Orthorhombic GaAl4P4As from first principles

The starting structure is that of AlP (F-43m), with 1/5 of the Al replaced by Ga and 1/5 of the P replaced by As in one ordered arrangement.

HSE06: hybrid DFT (VASP), gave the structure
r2SCAN: meta-GGA DFT (VASP), relaxed for itself
SevenNet-0: machine-learned potential, relaxed for itself

Computing times, on virtual CPUs of a shared Intel Xeon server
Method | k-points | One run
HSE06 (VASP) | 4×4×4 | not given
r2SCAN (VASP) | 7×7×7 | not given
r2SCAN+D3(BJ) (GPAW) | 7×7×7 | 15 min on 2 CPUs
TASK (VASP) | 7×7×7 | not given
N12-SX (VASP) | 4×4×4 | not given
SevenNet-0 | n/a | under 1 s on 1 CPU
One run is the wall time to compute the 10-atom cell from scratch, at fixed geometry with those k-points, plus any analysis of its bands, orbitals and charges, which differs between methods. Semilocal runs correct the energies, forces and stresses of HSE06 (VASP) and N12-SX (VASP) for a coarse k-mesh, and a single run's time leaves them out.

The formation energy's elemental references include orthorhombic P. The HSE06 k-mesh is coarse, which can put its gap about 0.05 eV off.

Band gap (eV): HSE06 gives 2.03, r2SCAN gives 1.66
Formation energy (eV/atom): HSE06 gives −0.668, r2SCAN gives −0.680, SevenNet-0 gives −0.587
Volume per atom (Å³): HSE06 gives 20.90, r2SCAN gives 20.90, SevenNet-0 gives 21.32
Bulk modulus (GPa): SevenNet-0 gives 83

In HSE06 the gap is direct; the valence edge is mainly As p and P p; the conduction edge is mainly Al p and P s.

At 0 K, PBEsol in the program VASP finds no imaginary vibration at the zone centre.

The crystal is orthorhombic (Imm2). Its primitive cell in POSCAR format:
GaAl4P4As
1.0
-3.8964 0 0
0 0 -5.508
1.9482 -9.7399 -2.754
Al P Ga As
4 4 1 1
Direct
0.1033 0.9002 0.2065
0.6999 0.303 0.3998
0.3001 0.7028 0.6002
0.8967 0.1068 0.7935
0.6015 0.1477 0.2031
0.2014 0.5487 0.4028
0.7986 0.9515 0.5972
0.3985 0.3508 0.7969
0.5 0.4874 0
0 0.7512 0